Relaxed structures: W3Mo2

Films of W3Mo2 with (110) faces were cut to different thicknesses. Each has the bulk's composition, and bare surfaces. Indices refer to the conventional cell of the ordered crystal (C2/m). On the cubic axes of the simpler crystal in which Mo and W aren't told apart, (110) is of the type {321}. The in-plane lattice was held at the bulk's, and all atoms relaxed.

W3Mo2 (C2/m), relaxed in PBEsol (Quantum ESPRESSO):
{"group": "C2/m", "cell": {"a": 12.949, "b": 4.452, "c": 2.719, "beta": 98.03}, "sites": [["Mo", "4i", 0.0999, 0.5, 0.4], ["W", "2a", 0, 0, 0], ["W", "4i", 0.1999, 0, 0.7975]]}

The (110) surface of W3Mo2 (C2/m), 4.2 Å film, relaxed in PBEsol (Quantum ESPRESSO):
5
Lattice="2.7194 0 0 -0.904 6.7866 0 0 0 16.3695" pbc="T T F"
Mo 1.003 0.471 6.719
W 0.036 2.905 7.401
W 1.815 5.326 8.185
W 1.779 0.961 8.969
Mo 0.812 3.395 9.651

The (110) surface of W3Mo2 (C2/m), 8.4 Å film, relaxed in PBEsol (Quantum ESPRESSO):
10
Lattice="2.7194 0 0 -0.904 6.7866 0 0 0 20.5801" pbc="T T F"
Mo 0.969 0.54 6.683
W 0.05 2.915 7.441
W 1.782 5.316 8.133
W 1.799 0.954 9.021
Mo 0.9 3.394 9.869
Mo 0.011 5.798 10.711
W 0.017 1.452 11.559
W 1.849 3.876 12.447
W 0.861 6.277 13.14
Mo 0.847 1.865 13.898

The (110) surface of W3Mo2 (C2/m), 12.6 Å film, relaxed in PBEsol (Quantum ESPRESSO):
15
Lattice="2.7194 0 0 -0.904 6.7866 0 0 0 24.7907" pbc="T T F"
Mo 0.945 0.523 6.675
W 0.049 2.9 7.446
W 1.794 5.317 8.14
W 1.798 0.954 9.03
Mo 0.88 3.388 9.862
Mo -0.024 5.801 10.699
W 0.003 1.446 11.564
W 1.815 3.866 12.395
W 0.908 6.286 13.227
Mo 0.935 1.931 14.092
Mo 0.032 4.343 14.929
W -0.887 6.778 15.761
W 1.837 2.415 16.651
W 0.862 4.831 17.344
Mo 0.87 0.422 18.116
